Relaxed structures from a DFT study of interstitial Al in CdSe (P63mc)

They can include metastable forms and reference structures, such as a clean host or a free molecule. Learned potentials proposed many of the starting structures, and made any amorphous part.

A periodic cell (AlCd24Se24, charge +3), relaxed in r2SCAN+rVV10:
49
Lattice="8.6326 0 -7.0431 -4.3163 7.476 -7.0431 4.3163 7.476 7.0431" pbc="T T T"
Cd 2.214 8.649 -10.686
Cd 4.342 5.121 -10.484
Se 2.207 8.625 -8.039
Se 4.336 4.959 -7.883
Se 6.465 8.709 -7.523
Cd 8.313 2.689 -7.167
Cd 2.162 6.169 -7.083
Cd 4.197 10.015 -7.081
Cd 6.466 13.654 -7.037
Cd 6.387 6.155 -6.815
Cd 8.646 10.036 -6.789
Al -2.258 8.795 -5.288
Se 8.757 2.457 -4.5
Se -2.135 6.483 -4.468
Se -0.178 9.844 -4.523
Se 4.359 2.492 -4.377
Se 2.182 6.22 -4.449
Se 4.351 9.973 -4.442
Se 6.487 13.654 -4.422
Se 6.515 6.179 -4.231
Se 8.681 10.08 -4.213
Cd 0.083 4.913 -3.655
Cd 2.294 8.682 -3.602
Cd 4.31 4.98 -3.477
Cd 8.73 4.978 -3.493
Cd 6.512 8.728 -3.508
Cd 10.758 8.67 -3.465
Cd 4.339 12.438 -3.519
Cd -0.941 8.118 -2.593
Se -0.119 5.123 -1.019
Se 1.96 8.701 -0.978
Se 8.621 4.981 -0.884
Se 6.379 8.681 -0.854
Se 10.675 8.657 -0.851
Se -0.061 12.383 -0.926
Se 4.339 12.376 -0.884
Se 4.257 4.996 -0.843
Se 2.031 1.273 -0.661
Cd 4.422 2.474 -0.364
Cd 2.144 13.551 -0.265
Cd 4.174 9.865 -0.077
Cd 2.078 6.221 -0.047
Cd 6.462 6.193 -0.008
Cd 8.525 9.939 -0.009
Se 2.151 6.245 2.575
Se 4.232 9.929 2.595
Se 6.441 6.12 2.665
Cd 6.464 8.681 3.08
Cd 4.219 4.957 3.485

A periodic cell (AlCd24Se24, charge +1), relaxed in r2SCAN+rVV10:
49
Lattice="8.6326 0 -7.0431 -4.3163 7.476 -7.0431 4.3163 7.476 7.0431" pbc="T T T"
Al 4.326 7.504 -9.201
Se 4.308 4.981 -7.953
Se 2.143 8.715 -7.974
Se 6.464 8.71 -7.971
Cd 2.085 6.191 -7.035
Cd 6.527 6.178 -7.026
Cd 4.298 10.03 -7.024
Se 4.26 2.539 -4.432
Se 8.654 2.492 -4.441
Se -2.11 6.211 -4.443
Se 2.164 6.237 -4.423
Se 6.494 6.237 -4.416
Se 8.65 9.926 -4.429
Se 0.076 10.015 -4.432
Se 4.329 9.961 -4.417
Se 6.456 13.701 -4.442
Cd 6.398 1.298 -3.68
Cd -2.048 8.751 -3.684
Cd 8.643 12.402 -3.652
Cd 0.032 4.955 -3.554
Cd 8.652 4.98 -3.561
Cd 4.305 12.455 -3.565
Cd 4.331 5.025 -3.545
Cd 2.186 8.712 -3.535
Cd 6.48 8.724 -3.54
Se 2.172 1.237 -0.893
Se 0.018 4.976 -0.916
Se 4.305 5.008 -0.914
Se 8.613 4.988 -0.922
Se 2.152 8.715 -0.906
Se 6.456 8.725 -0.907
Se 10.789 8.71 -0.891
Se 4.3 12.429 -0.927
Se 0.001 12.462 -0.903
Cd 0.004 2.486 -0.052
Cd 4.284 2.54 -0.022
Cd 2.153 6.234 -0.013
Cd 6.463 6.237 -0.032
Cd 10.777 6.213 -0.048
Cd 8.62 9.92 -0.023
Cd 0.032 9.988 -0.022
Cd 4.302 9.952 -0.011
Cd 2.166 13.698 -0.044
Se 2.164 6.233 2.621
Se 6.484 6.237 2.608
Se 4.326 9.95 2.624
Cd 4.328 5.03 3.505
Cd 2.184 8.711 3.517
Cd 6.469 8.705 3.514

A periodic cell (AlCd24Se24, charge +2, atomic moments summing to 0.5 μB), relaxed in r2SCAN+rVV10:
49
Lattice="8.6326 0 -7.0431 -4.3163 7.476 -7.0431 4.3163 7.476 7.0431" pbc="T T T"
Al 4.3 7.472 -8.917
Se 4.305 5.128 -7.998
Se 2.274 8.645 -8.006
Se 6.337 8.632 -8.007
Cd 1.977 6.128 -6.956
Cd 6.629 6.121 -6.952
Cd 4.314 10.147 -6.957
Se 4.26 2.566 -4.467
Se 8.633 9.897 -4.459
Se 0.094 10.009 -4.463
Se 8.666 2.497 -4.436
Se -2.128 6.217 -4.444
Se 2.155 6.237 -4.381
Se 6.506 6.23 -4.375
Se 4.338 9.987 -4.381
Se 6.478 13.725 -4.429
Cd 6.409 1.324 -3.735
Cd -2.046 8.753 -3.723
Cd 8.645 12.382 -3.73
Cd 0.006 4.951 -3.555
Cd 8.684 4.979 -3.56
Cd 4.317 12.494 -3.564
Cd 4.331 5.028 -3.543
Cd 2.197 8.722 -3.543
Cd 6.473 8.718 -3.536
Se 2.204 1.202 -0.924
Se 0.052 4.935 -0.925
Se 4.355 4.989 -0.918
Se 8.618 5.045 -0.927
Se 2.112 8.669 -0.919
Se 6.439 8.769 -0.912
Se 10.798 8.76 -0.912
Se -0.059 12.443 -0.92
Se 4.247 12.404 -0.933
Cd 0.05 2.454 -0.044
Cd 4.26 2.54 -0.038
Cd 2.183 6.19 -0.016
Cd 6.472 6.283 -0.02
Cd 10.77 6.266 -0.036
Cd 4.247 9.931 -0.014
Cd 8.618 9.898 -0.043
Cd 0.05 9.992 -0.035
Cd 2.116 13.667 -0.049
Se 2.18 6.226 2.61
Se 6.493 6.25 2.606
Se 4.314 9.961 2.611
Cd 4.343 5.025 3.481
Cd 2.188 8.7 3.488
Cd 6.462 8.723 3.476

A periodic cell (AlCd24Se24, charge +3), relaxed in r2SCAN+rVV10:
49
Lattice="8.6326 0 -7.0431 -4.3163 7.476 -7.0431 4.3163 7.476 7.0431" pbc="T T T"
Cd 5.942 11.563 -9.528
Se 6.336 8.933 -8.029
Se 4.169 4.981 -7.891
Se 2.154 8.743 -7.849
Cd 6.15 6.45 -7.143
Cd 4.291 2.513 -6.999
Cd 2.021 6.249 -7.027
Cd 8.58 9.974 -7.042
Cd 4.165 10.055 -6.817
Al 8.502 5.096 -5.112
Se 6.512 6.244 -4.459
Se 4.31 2.5 -4.381
Se 8.644 2.771 -4.384
Se -2.303 6.169 -4.447
Se 2.148 6.263 -4.358
Se -0.033 9.999 -4.434
Se 8.59 9.984 -4.429
Se 4.311 9.976 -4.234
Se 6.474 13.857 -4.237
Cd -0.044 4.944 -4
Cd 4.313 4.963 -3.566
Cd -2.074 8.594 -3.626
Cd 0.168 12.48 -3.608
Cd 2.156 1.272 -3.52
Cd 6.506 8.743 -3.462
Cd 10.661 8.725 -3.472
Cd 2.112 8.756 -3.478
Cd 8.512 12.414 -3.459
Cd 4.329 12.509 -3.472
Cd 6.474 1.409 -3.408
Se -0.251 12.452 -0.971
Se 2.127 1.214 -0.883
Se 4.311 4.946 -0.929
Se 10.725 8.721 -0.853
Se 6.456 8.774 -0.855
Se 8.588 5.031 -0.75
Se 2.089 8.751 -0.847
Se 4.184 12.457 -0.823
Se -0.134 5.072 -0.515
Cd -0.028 2.409 -0.135
Cd 2.247 6.268 -0.148
Cd 6.364 6.306 -0.067
Cd 1.986 13.67 -0.077
Cd 4.279 2.467 -0.044
Cd 4.275 9.954 0
Cd 10.675 6.328 0.224
Se 1.952 6.135 2.648
Se 6.521 6.287 2.58
Se 4.238 9.862 2.672

A periodic cell (AlCd24Se24, charge +2, atomic moments summing to 0.5 μB), relaxed in r2SCAN+rVV10:
49
Lattice="8.6326 0 -7.0431 -4.3163 7.476 -7.0431 4.3163 7.476 7.0431" pbc="T T T"
Se 2.18 8.951 -8.028
Se 6.493 8.652 -7.895
Se 4.139 4.87 -7.729
Cd 1.977 6.52 -7.306
Cd 6.386 6.17 -7.033
Cd 8.642 9.907 -7.006
Cd 4.418 9.998 -7.041
Cd 6.531 13.624 -6.999
Al 2.54 3.937 -5.726
Se 4.263 2.574 -4.502
Se 2.212 6.129 -4.523
Se 8.72 2.554 -4.408
Se 6.565 6.218 -4.408
Se 0.031 9.906 -4.393
Se 4.399 9.927 -4.405
Se 8.735 9.959 -4.354
Se -2.218 6.205 -4.326
Se 6.473 13.72 -4.348
Cd 6.607 1.276 -3.616
Cd -0.046 5.03 -3.476
Cd 8.728 5.024 -3.475
Cd -2.136 8.703 -3.485
Cd 6.57 8.7 -3.546
Cd 2.223 8.799 -3.511
Cd 0.021 12.403 -3.503
Cd 4.312 12.421 -3.542
Cd 4.487 5.084 -3.376
Cd 8.586 12.416 -3.442
Se -0.049 4.999 -0.868
Se 11.033 8.613 -0.932
Se 2.178 8.697 -0.893
Se 6.504 8.654 -0.899
Se 0.011 12.373 -0.868
Se 4.266 12.468 -0.884
Se 2.202 1.179 -0.843
Se 4.27 4.992 -0.813
Se 8.662 5.005 -0.849
Cd 8.827 9.656 -0.233
Cd 4.336 9.94 -0.075
Cd 0.118 2.538 0.01
Cd 4.281 2.503 0.028
Cd 2.098 6.233 0.021
Cd 6.475 6.173 0.015
Cd 2.092 13.652 0.074
Se 2.235 6.236 2.642
Se 6.482 6.181 2.643
Se 4.497 10.032 2.6
Cd 2.305 8.725 3.46
Cd 6.524 8.603 3.595

A periodic cell (AlCd24Se24, charge +2, atomic moments summing to 0.6 μB), relaxed in r2SCAN+rVV10:
49
Lattice="8.6326 0 -7.0431 -4.3163 7.476 -7.0431 4.3163 7.476 7.0431" pbc="T T T"
Cd 2.231 8.639 -10.671
Cd 4.3 5.079 -10.532
Se 2.172 8.674 -8.038
Se 4.353 4.972 -7.922
Se 6.356 8.758 -7.886
Cd 8.356 2.617 -7.137
Cd 2.169 6.2 -7.146
Cd 6.448 13.647 -7.08
Cd 4.191 10.015 -7.044
Cd 6.371 6.314 -6.905
Cd 8.493 9.945 -6.895
Al -2.224 8.753 -5.169
Se -0.164 9.878 -4.562
Se 8.763 2.442 -4.465
Se 2.24 6.198 -4.514
Se -2.189 6.409 -4.523
Se 6.448 13.652 -4.451
Se 4.361 2.464 -4.367
Se 4.29 9.944 -4.413
Se 6.531 6.21 -4.311
Se 8.622 10.047 -4.301
Cd 0.098 4.995 -3.613
Cd 4.355 4.972 -3.532
Cd 8.712 4.976 -3.504
Cd 2.222 8.646 -3.546
Cd 6.472 8.727 -3.489
Cd 10.734 8.717 -3.495
Cd 4.303 12.428 -3.54
Cd -0.487 7.774 -2.5
Se -0.093 12.349 -0.952
Se 4.265 5.046 -0.902
Se 8.573 4.989 -0.887
Se -0.111 5.073 -0.942
Se 10.666 8.662 -0.871
Se 2.049 8.762 -0.881
Se 4.331 12.409 -0.907
Se 6.398 8.723 -0.843
Se 2.057 1.242 -0.592
Cd 4.418 2.548 -0.246
Cd 2.098 13.501 -0.196
Cd 2.092 6.242 -0.044
Cd 6.441 6.24 0.012
Cd 4.24 9.941 0.023
Cd 8.547 9.971 0.008
Se 2.135 6.269 2.584
Se 6.412 6.152 2.68
Se 4.27 9.977 2.692
Cd 6.471 8.691 3.263
Cd 4.191 4.936 3.467

A periodic cell (AlCd24Se24, charge +1), relaxed in r2SCAN+rVV10:
49
Lattice="8.6326 0 -7.0431 -4.3163 7.476 -7.0431 4.3163 7.476 7.0431" pbc="T T T"
Cd 2.018 8.549 -10.668
Cd 6.284 8.517 -10.345
Se 1.987 8.562 -8.033
Se 4.419 4.955 -7.85
Se 6.354 8.749 -7.664
Cd 4.023 10.082 -7.531
Cd 2.213 6.134 -7.015
Cd -2.072 6.185 -7.019
Cd 6.665 13.623 -7.024
Cd 6.561 6.208 -6.932
Cd -0.004 9.903 -6.887
Cd 8.671 9.862 -6.934
Se 2.966 10.709 -5.038
Cd 5.108 9.451 -4.656
Se 4.365 2.587 -4.459
Se -2.13 6.119 -4.357
Se 2.318 6.287 -4.369
Se 6.539 13.5 -4.393
Se 8.553 2.353 -4.308
Se 6.793 6.163 -4.258
Se -0.345 9.898 -4.266
Se 8.838 9.721 -4.233
Cd 8.978 4.826 -3.573
Cd 4.204 12.589 -3.577
Cd 4.487 5.034 -3.46
Cd 0.129 5.052 -3.482
Cd 1.916 8.755 -3.521
Cd 0.174 12.383 -3.503
Cd 2.204 1.495 -3.44
Al 6.975 8.412 -3.407
Cd 8.707 12.302 -3.441
Se 8.758 5.119 -0.961
Se 6.626 8.62 -1.028
Se 2.193 8.675 -0.898
Se 4.379 12.407 -0.947
Se 2.18 1.212 -0.83
Se 4.431 4.894 -0.831
Se 0.065 4.969 -0.828
Se 10.925 8.652 -0.826
Se 0.137 12.322 -0.837
Cd 4.403 9.906 -0.141
Cd 2.278 6.177 -0.026
Cd 8.751 9.909 -0.046
Cd 0.08 2.477 0.097
Cd 6.553 6.158 0.09
Se 4.418 10.104 2.518
Se 2.376 6.206 2.614
Se 6.414 6.528 2.689
Cd 2.521 8.641 3.59

A periodic cell (AlCd48Se48, charge +1), relaxed in r2SCAN+rVV10:
97
Lattice="0 0 14.0861 12.9489 7.476 0 0 14.9521 0" pbc="T T T"
Cd 4.342 2.519 0.029
Cd 10.786 13.663 0.027
Cd 0.042 2.518 0.056
Cd 6.547 6.144 0.053
Cd 8.73 9.953 0.062
Cd 8.622 17.354 0.069
Cd 10.871 21.125 0.071
Se 4.32 9.967 2.518
Se 2.081 13.751 2.532
Se 12.877 17.46 2.54
Se 2.157 6.202 2.579
Se 6.489 13.713 2.578
Se 4.301 2.535 2.662
Se 6.471 6.284 2.68
Se 8.598 9.937 2.689
Se 12.907 10.009 2.685
Se 10.738 13.68 2.661
Se 8.569 17.446 2.691
Se 10.786 21.173 2.699
Cd 2.106 8.73 3.297
Cd 4.261 12.515 3.288
Cd 2.136 1.269 3.484
Cd 4.32 5.03 3.549
Cd 8.607 4.991 3.54
Cd 0.014 12.431 3.522
Cd 12.938 12.514 3.536
Cd 6.407 16.172 3.537
Cd 10.753 16.188 3.474
Cd 10.789 8.713 3.556
Cd 6.429 8.762 3.605
Cd 8.581 12.427 3.555
Se 1.966 8.662 5.946
Se 4.258 12.642 5.939
Se 2.093 1.311 6.125
Se 10.695 16.206 6.119
Se 4.338 5.036 6.201
Se 8.585 5.031 6.192
Se 10.714 8.719 6.201
Se 0.012 12.444 6.164
Se 8.586 12.404 6.207
Se 12.91 12.504 6.173
Se 6.398 16.196 6.177
Se 6.294 8.811 6.286
Cd 4.01 10.137 6.605
Cd 4.246 2.52 7.029
Cd 2.148 6.251 7.007
Cd 12.878 10.003 7.009
Cd 6.432 13.69 7.004
Cd 10.729 13.734 7.013
Cd 2.128 13.781 7.043
Cd 12.862 17.417 7.036
Cd 8.556 17.467 6.993
Cd 10.803 21.159 7.024
Cd 6.47 6.301 7.116
Cd 8.552 9.921 7.116
Se 2.878 10.801 9.006
Se 8.46 17.398 9.643
Se 4.328 2.652 9.673
Se 10.765 6.231 9.67
Se 2.195 6.337 9.662
Cd 4.95 9.607 9.702
Se 12.894 10.138 9.65
Se 6.392 13.614 9.662
Se 10.654 13.612 9.664
Se 1.946 14.092 9.671
Se 12.511 17.427 9.665
Se 6.698 6.247 9.819
Se 8.731 9.761 9.816
Cd 12.947 19.928 10.443
Cd 1.775 8.809 10.477
Cd 4.046 12.747 10.492
Cd 6.343 16.133 10.549
Cd 2.125 1.589 10.614
Cd 4.38 5.136 10.595
Cd 8.527 12.329 10.587
Cd 12.931 12.613 10.551
Cd 10.481 16.049 10.607
Al 6.897 8.477 10.714
Cd 11.016 8.644 10.674
Cd 8.795 19.766 10.684
Se 6.646 8.622 13.121
Se 2.188 8.73 13.09
Se 0.018 12.441 13.104
Se 4.321 12.421 13.1
Se 2.187 1.287 13.229
Se 0.001 4.989 13.189
Se 4.354 5.014 13.222
Se 8.627 12.409 13.218
Se 10.768 16.145 13.223
Se 6.455 16.186 13.188
Se 10.866 8.676 13.293
Se 8.707 19.863 13.299
Cd 4.394 9.911 13.933
Cd 2.157 6.246 14.026
Cd 0.004 9.964 13.984
Cd 2.158 13.699 13.97
Cd 6.464 13.691 14.024

A periodic cell (AlCd48Se48, charge +3), relaxed in r2SCAN+rVV10:
97
Lattice="0 0 14.0861 12.9489 7.476 0 0 14.9521 0" pbc="T T T"
Cd 10.697 6.348 0.265
Cd 8.481 17.445 0.264
Se 4.277 2.478 2.612
Se 2.124 6.232 2.59
Se 4.282 9.974 2.592
Se 8.611 9.986 2.611
Se 12.908 9.978 2.604
Se 2.112 13.695 2.561
Se 6.429 13.715 2.605
Se 10.759 13.726 2.565
Se 12.936 17.431 2.604
Se 6.405 6.257 2.656
Se 10.81 6.265 2.878
Se 8.6 17.394 2.878
Cd 8.581 5.003 3.257
Cd 2.105 1.233 3.446
Cd 12.915 12.469 3.449
Cd 4.241 4.957 3.47
Cd 2.151 8.706 3.475
Cd 6.446 8.78 3.472
Cd 0.053 12.401 3.534
Cd 4.277 12.46 3.454
Cd 8.598 12.487 3.451
Cd 10.846 16.153 3.539
Cd 10.758 8.831 3.57
Cd 6.354 16.152 3.568
Se 2.124 1.26 6.095
Se 4.235 4.955 6.114
Se 2.173 8.704 6.121
Se 6.455 8.786 6.115
Se 12.925 12.446 6.101
Se 4.306 12.478 6.103
Se 8.604 12.468 6.099
Se 10.768 8.768 6.214
Se 0.062 12.409 6.179
Se 6.419 16.185 6.211
Se 10.857 16.156 6.184
Se 8.569 5.013 6.55
Cd 8.655 17.281 6.9
Cd 10.938 21.235 6.893
Cd 0.016 2.516 7.038
Cd 4.25 2.49 7.026
Cd 2.096 6.227 7.006
Cd 6.185 6.381 7.018
Cd 0.059 9.925 7.046
Cd 4.285 10.01 6.992
Cd 8.592 10.014 7.031
Cd 10.772 13.639 6.988
Cd 6.46 13.669 7.023
Cd 2.192 13.753 6.98
Al 8.553 5.027 8.994
Se 2.182 6.212 9.65
Se 4.346 9.955 9.639
Se 10.775 13.618 9.636
Se 2.23 13.769 9.629
Se 4.302 2.484 9.661
Se 6.575 6.169 9.684
Se 12.887 9.9 9.678
Se 0.022 9.959 9.691
Se 8.63 9.984 9.664
Se 6.504 13.791 9.667
Se 8.681 17.661 9.722
Se 10.625 21.027 9.719
Cd 0.032 4.931 10.522
Cd 2.214 8.694 10.542
Cd 0.214 12.451 10.489
Cd 4.38 12.456 10.508
Cd 10.905 16.027 10.489
Cd 2.133 1.29 10.583
Cd 4.305 4.936 10.557
Cd 10.712 8.697 10.588
Cd 6.506 8.751 10.554
Cd 8.582 12.464 10.582
Cd 6.457 16.271 10.586
Cd 10.293 18.985 11.714
Se 4.216 12.473 13.144
Se 10.675 16.378 13.134
Se 12.724 19.933 13.133
Se 2.078 1.271 13.204
Se 4.271 4.968 13.182
Se 2.139 8.728 13.17
Se 10.758 8.71 13.214
Se 6.454 8.753 13.18
Se 8.561 12.503 13.204
Se 12.878 12.529 13.154
Se 6.463 16.215 13.213
Se 8.595 4.993 13.446
Cd 2.115 6.236 14.042
Cd 4.285 9.995 14.045
Cd 2.065 13.721 14.01
Cd 10.719 13.771 14.012
Cd 4.273 2.466 14.061
Cd 6.328 6.305 14.084
Cd 0.012 9.952 14.065
Cd 8.62 10.005 14.059
Cd 12.882 10.049 14.055
Cd 6.362 13.709 14.056

A periodic cell (AlCd48Se48, charge +1), relaxed in r2SCAN+rVV10:
97
Lattice="0 0 14.0861 12.9489 7.476 0 0 14.9521 0" pbc="T T T"
Cd 0.055 2.518 0.045
Cd 10.789 13.672 0.011
Cd 8.631 17.383 0.037
Cd 4.34 17.452 0.012
Cd 6.535 6.125 0.066
Cd 8.751 9.955 0.06
Cd 10.872 21.13 0.05
Se 4.311 9.962 2.505
Se 12.883 17.468 2.549
Se 2.154 6.197 2.583
Se 2.1 13.743 2.552
Se 6.497 13.709 2.584
Se 4.306 2.518 2.652
Se 10.786 6.227 2.687
Se 6.462 6.262 2.692
Se 8.591 9.949 2.687
Se 12.91 9.998 2.677
Se 10.754 13.694 2.65
Se 8.583 17.453 2.674
Cd 2.096 8.717 3.317
Cd 4.283 12.498 3.317
Cd 2.138 1.268 3.481
Cd 8.621 4.99 3.55
Cd 10.763 8.725 3.549
Cd 0.007 12.453 3.525
Cd 12.934 12.498 3.526
Cd 6.438 16.177 3.525
Cd 10.759 16.197 3.485
Cd 4.306 4.997 3.553
Cd 6.406 8.746 3.592
Cd 8.614 12.447 3.553
Se 1.974 8.67 5.964
Se 4.263 12.633 5.965
Se 2.103 1.3 6.124
Se 10.707 16.205 6.123
Se 4.327 5.034 6.208
Se 8.587 5.029 6.2
Se 10.726 8.727 6.204
Se 8.589 12.412 6.207
Se 0.004 12.45 6.167
Se 12.901 12.501 6.169
Se 6.409 16.206 6.166
Se 6.316 8.81 6.262
Cd 4.036 10.121 6.636
Cd 4.253 2.516 7.018
Cd 2.129 6.245 7.007
Cd 12.897 9.998 6.999
Cd 6.444 13.711 7.009
Cd 10.731 13.736 7.025
Cd 2.122 13.769 7.049
Cd 12.864 17.432 7.045
Cd 8.572 17.463 6.999
Cd 10.796 21.168 7.023
Cd 6.463 6.297 7.108
Cd 8.566 9.932 7.111
Se 2.87 10.794 9.012
Se 12.891 10.153 9.643
Se 8.434 17.394 9.639
Se 4.31 2.645 9.667
Se 10.776 6.234 9.669
Se 2.187 6.338 9.659
Se 6.391 13.615 9.659
Se 10.652 13.627 9.67
Se 1.937 14.09 9.671
Se 12.499 17.432 9.67
Se 6.676 6.258 9.808
Cd 4.909 9.624 9.801
Se 8.705 9.77 9.811
Cd 1.766 8.801 10.489
Cd 0.002 12.454 10.464
Cd 12.927 12.62 10.548
Cd 4.04 12.756 10.486
Cd 6.313 16.125 10.546
Cd 2.107 1.587 10.608
Cd 4.364 5.126 10.59
Cd 10.997 8.662 10.643
Cd 8.534 12.337 10.592
Cd 10.459 16.066 10.613
Cd 8.785 19.78 10.639
Al 6.881 8.483 10.73
Se 6.658 8.605 13.141
Se 2.193 8.723 13.091
Se 0.029 12.437 13.115
Se 4.324 12.416 13.088
Se 2.188 1.269 13.218
Se 0.003 4.99 13.183
Se 4.348 5 13.216
Se 8.629 12.415 13.215
Se 6.466 16.18 13.182
Se 10.78 16.15 13.22
Se 10.879 8.679 13.266
Se 8.707 19.876 13.266
Cd 4.409 9.907 13.932
Cd 2.159 6.236 14.029
Cd 0.016 9.959 13.995
Cd 2.164 13.685 14.002
Cd 6.459 13.688 14.03

A periodic cell (AlCd48Se48, charge +2, atomic moments summing to 0.6 μB), relaxed in r2SCAN+rVV10:
97
Lattice="0 0 14.0861 12.9489 7.476 0 0 14.9521 0" pbc="T T T"
Al 2.117 1.273 1.894
Se 2.165 13.878 2.522
Se 4.178 17.355 2.511
Se 0.132 2.42 2.576
Se 6.43 6.174 2.621
Se 2.185 6.261 2.596
Se 8.695 9.921 2.599
Se 0.033 10.036 2.619
Se 4.324 9.973 2.594
Se 6.577 13.653 2.565
Se 10.863 13.679 2.599
Se 8.637 17.443 2.598
Se 10.78 21.147 2.591
Cd 0.084 4.989 3.488
Cd 4.26 4.95 3.51
Cd 8.613 4.982 3.503
Cd 2.159 8.748 3.503
Cd 6.501 8.693 3.453
Cd 10.835 8.65 3.482
Cd 4.435 12.418 3.467
Cd 8.732 12.404 3.485
Cd 6.58 16.121 3.478
Cd 10.833 16.194 3.453
Cd 12.947 20 3.512
Cd 3.877 15.224 4.6
Se 4.311 4.94 6.139
Se 8.623 5.003 6.126
Se 2.147 8.728 6.126
Se 6.45 8.737 6.088
Se 10.782 8.73 6.109
Se 0.035 12.485 6.14
Se 4.241 12.504 6.14
Se 8.622 12.467 6.112
Se 12.938 12.47 6.114
Se 10.771 16.215 6.088
Se 6.407 16.251 6.15
Se 2.111 1.277 6.295
Cd 2.163 6.234 6.972
Cd 10.793 6.231 6.973
Cd 6.456 6.254 6.968
Cd 4.303 9.97 6.992
Cd 8.605 9.967 6.969
Cd 6.472 13.712 6.973
Cd 10.775 13.734 6.972
Cd 12.928 17.446 6.972
Cd 8.639 17.468 6.992
Cd 12.849 10.029 7.063
Cd 4.25 2.538 7.226
Cd 2.088 13.744 7.214
Se 2.153 6.245 9.615
Se 6.485 6.239 9.611
Se 10.776 6.227 9.617
Se 4.323 9.949 9.63
Se 0.001 9.952 9.614
Se 8.624 9.965 9.61
Se 6.491 13.693 9.613
Se 10.785 13.716 9.612
Se 8.658 17.452 9.631
Se 12.916 9.988 9.722
Se 2.155 13.663 9.845
Se 4.352 2.514 9.856
Cd 2.14 1.254 10.356
Cd 8.62 4.985 10.506
Cd 4.319 5.087 10.522
Cd 2.157 8.732 10.506
Cd 6.485 8.716 10.508
Cd 10.74 8.696 10.5
Cd 4.394 12.409 10.521
Cd 8.655 12.445 10.487
Cd 12.944 12.518 10.498
Cd 6.564 16.153 10.511
Cd 10.803 16.193 10.514
Cd 12.863 19.882 10.52
Se -0.001 5.056 13.142
Se 10.727 8.682 13.143
Se 8.673 12.431 13.131
Se 8.614 4.981 13.151
Se 4.318 5.065 13.162
Se 2.153 8.733 13.151
Se 6.472 8.711 13.156
Se 4.386 12.423 13.164
Se 6.544 16.152 13.157
Se 10.794 16.2 13.16
Se 12.879 19.886 13.161
Se 2.122 1.263 13.516
Cd 2.154 13.509 13.879
Cd 4.484 17.537 13.862
Cd 10.758 6.211 14.045
Cd 4.318 9.928 14.033
Cd 8.598 9.967 14.047
Cd 12.709 10.104 13.985
Cd 6.538 13.668 14.017
Cd 10.768 13.728 14.048
Cd 8.664 17.461 14.038
Cd 6.501 6.247 14.071
Cd 2.151 6.262 14.052
Cd 12.947 17.404 14.069

A periodic cell (AlCd24Se24, charge +3), relaxed in r2SCAN+rVV10:
49
Lattice="8.6326 0 -7.0431 -4.3163 7.476 -7.0431 4.3163 7.476 7.0431" pbc="T T T"
Cd 4.386 5.029 -10.605
Cd 6.37 8.67 -10.425
Se 1.951 8.859 -8.064
Se 4.304 5.07 -7.934
Se 6.395 8.746 -7.821
Cd 2.087 6.229 -7.144
Cd -2.095 6.262 -7.058
Cd 4.266 10.04 -7.053
Cd 6.48 6.249 -7.016
Cd 8.618 9.984 -7.039
Cd 6.465 13.705 -7.019
Cd 0.223 9.915 -6.256
Se 8.754 2.556 -4.53
Se 2.113 6.365 -4.501
Se -2.129 6.304 -4.444
Se 6.572 6.285 -4.386
Se 4.266 9.985 -4.437
Se 8.626 10.013 -4.38
Se 6.471 13.671 -4.384
Se 4.289 2.547 -4.338
Cd 6.642 1.233 -3.934
Cd 4.315 5.252 -3.753
Se -0.005 10.005 -3.807
Cd 0.019 5.081 -3.558
Cd 10.759 8.728 -3.553
Cd 6.447 8.795 -3.57
Cd 8.707 4.999 -3.543
Cd 4.3 12.453 -3.546
Cd 2.279 8.719 -3.325
Al 4.293 2.511 -1.977
Se 2.399 1.384 -0.967
Se 4.296 4.73 -0.957
Se -0.019 5.048 -0.937
Se 8.658 4.998 -0.925
Se 6.392 8.693 -0.898
Se 10.859 8.718 -0.875
Se 4.29 12.449 -0.924
Se 0.036 12.53 -0.772
Se 2.179 8.673 -0.73
Cd 8.614 9.974 -0.503
Cd 0.056 2.585 -0.137
Cd 6.497 6.186 -0.122
Cd 2.131 6.163 0.013
Cd 4.298 10.003 0.053
Se 6.465 6.152 2.524
Se 2.206 6.247 2.626
Se 4.268 10.055 2.681
Cd 6.293 8.6 3.287
Cd 4.322 5.15 3.665

A periodic cell (AlCd24Se24, charge +3), relaxed in r2SCAN+rVV10:
49
Lattice="8.6326 0 -7.0431 -4.3163 7.476 -7.0431 4.3163 7.476 7.0431" pbc="T T T"
Al 4.344 7.493 -11.772
Se 4.31 4.949 -7.832
Se 2.123 8.72 -7.837
Se 6.48 8.731 -7.843
Cd 4.298 9.946 -7.058
Cd 2.166 6.226 -7.049
Cd 6.448 6.235 -7.049
Se 8.647 2.324 -4.407
Se 4.205 2.568 -4.412
Se 6.444 6.197 -4.423
Se -2.294 6.332 -4.405
Se 2.145 6.298 -4.423
Se 8.656 9.838 -4.417
Se 4.401 9.967 -4.431
Se 0.152 10.059 -4.415
Se 6.666 13.81 -4.419
Cd 2.119 1.275 -3.474
Cd 4.277 5.04 -3.499
Cd 6.484 8.669 -3.495
Cd 2.253 8.752 -3.494
Cd 0.065 12.519 -3.486
Cd 0.293 4.833 -3.408
Cd 8.634 5.298 -3.414
Cd 4.04 12.296 -3.408
Cd 6.202 1.405 -3.341
Cd -1.842 8.898 -3.341
Cd 8.648 12.144 -3.336
Se 4.289 4.98 -0.882
Se 2.163 8.723 -0.879
Se 6.463 8.701 -0.88
Se 2.14 1.241 -0.833
Se -0.014 5.033 -0.845
Se 8.576 4.953 -0.847
Se 10.774 8.704 -0.845
Se 0.004 12.45 -0.847
Se 4.359 12.421 -0.845
Cd -0.028 2.54 -0.132
Cd 10.744 6.182 -0.132
Cd 2.205 13.67 -0.127
Cd 4.274 2.524 0.008
Cd 6.414 6.231 -0.012
Cd 2.177 6.256 -0.006
Cd 4.319 9.912 0.003
Cd 8.598 9.907 0.008
Cd 0.039 9.961 0.003
Se 2.204 6.186 2.634
Se 6.509 6.3 2.629
Se 4.275 9.958 2.643
Cd 2.184 8.659 3.558
